Crystal record: AgInSe2 (I4/mcm)

AgInSe2 was modelled from TlGaSe2 (I4/mcm) by replacing Ga by In, then replacing Tl by Ag.

r2SCAN: meta-GGA DFT (VASP), gave the structure
LDA: plane-wave DFT (VASP), relaxed for itself
PET-OMAD-S: machine-learned potential, relaxed for itself
SCAN: meta-GGA DFT (VASP), at the r2SCAN geometry

Computing times, on virtual CPUs of a shared server
Method | k-points | One run
r2SCAN (VASP) | 7×7×7 | not given
r2SCAN (GPAW) | 7×7×7 | 2.1 min on 8 CPUs
LDA (VASP) | 7×7×7 | not given
SCAN (VASP) | 7×7×7 | not given
PET-OMAD-S | n/a | under 1 s on 1 CPU
One run is the wall time to compute the 8-atom cell from scratch, at fixed geometry with those k-points, plus any analysis of its bands, orbitals and charges, which differs between methods.

A machine-learned potential finds that this structure, once disturbed, distorts and gains at least 107 meV per atom. The density of states is a broadened average over interpolated bands, and can be 20% or more from the value at the Fermi level itself.

The crystal is tetragonal, I4/mcm (No. 140), with a = 7.540 Å, c = 6.707 Å. Its sites are In 4b (0, 1/2, 1/4); Se 8h (0.312, 0.188, 0); Ag 4a (0, 0, 1/4).

Property | Method and value
Band gap (eV) | r2SCAN gives 0.21, LDA gives 0.00, SCAN gives 0.11
Formation energy (eV/atom) | r2SCAN gives −0.338, LDA gives −0.143, PET-OMAD-S gives −0.166
Volume per atom (Å³) | r2SCAN gives 23.83, LDA gives 21.61, PET-OMAD-S gives 22.49
Density of states at E_F (states/eV per atom) | LDA gives 0.03

A sample of this composition has been made, with a cell that fits I-42d (quoted by Ozaki and Adachi, 2006).

At 0 K, PET-OMAD-S finds it unstable, with imaginary vibration at the zone centre (down to 62i cm⁻¹).